Computed properties of TaVN2 (Pmm2)

This crystal was built from TaWN2 (Pmm2; itself made from WN by substitution) by replacing W by V.

We optimised the atoms and lattice with plane-wave PBE in GPAW, keeping the symmetry. For comparison we relaxed it with the machine-learned potential MACE-MPA-0 and RPBE (VASP).

Computing times, on virtual CPUs of a shared server
Method | k-points | One run
PBE (GPAW) | 13×14×8 | 2 min on 4 CPUs
RPBE (VASP) | 13×14×8 | not given
r2SCAN (VASP) | 13×14×8 | not given
MACE-MPA-0 | n/a | under 1 s on 1 CPU
One run is the wall time to compute the 4-atom cell from scratch, at fixed geometry with those k-points, plus any analysis of its bands, orbitals and charges, which differs between methods.

The density of states is a broadened average over interpolated bands, and can be 20% or more from the value at the Fermi level itself. The orbitals' densities at the program's own Fermi level add up to more than the PBE density of states. Two such values in three are over 10% too low, and some by half.

data_TaVN2
_symmetry_space_group_name_H-M 'Pmm2'
_symmetry_Int_Tables_number 25
_cell_length_a 2.794
_cell_length_b 2.874
_cell_length_c 4.931
_cell_angle_alpha 90
_cell_angle_beta 90
_cell_angle_gamma 90
loop_
_atom_site_label
_atom_site_fract_x
_atom_site_fract_y
_atom_site_fract_z
N1 0 0.5 0.84
N2 0 0 0.3266
Ta1 0.5 0.5 0.5023
V1 0.5 0 0.9979

Property | Method and value
Formation energy (eV/atom) | PBE gives −1.080, MACE-MPA-0 gives −0.959, RPBE gives −0.934
Volume per atom (Å³) | PBE gives 9.90, MACE-MPA-0 gives 9.91, RPBE gives 10.05
Bulk modulus (GPa) | MACE-MPA-0 gives 314
Density of states at E_F (states/eV per atom) | PBE gives 0.09, RPBE gives 0.09

It has no band gap in PBE, and the states at the Fermi level are mainly V d and Ta d.

At 0 K, MACE-MPA-0 finds no imaginary vibration in a supercell of 32 atoms.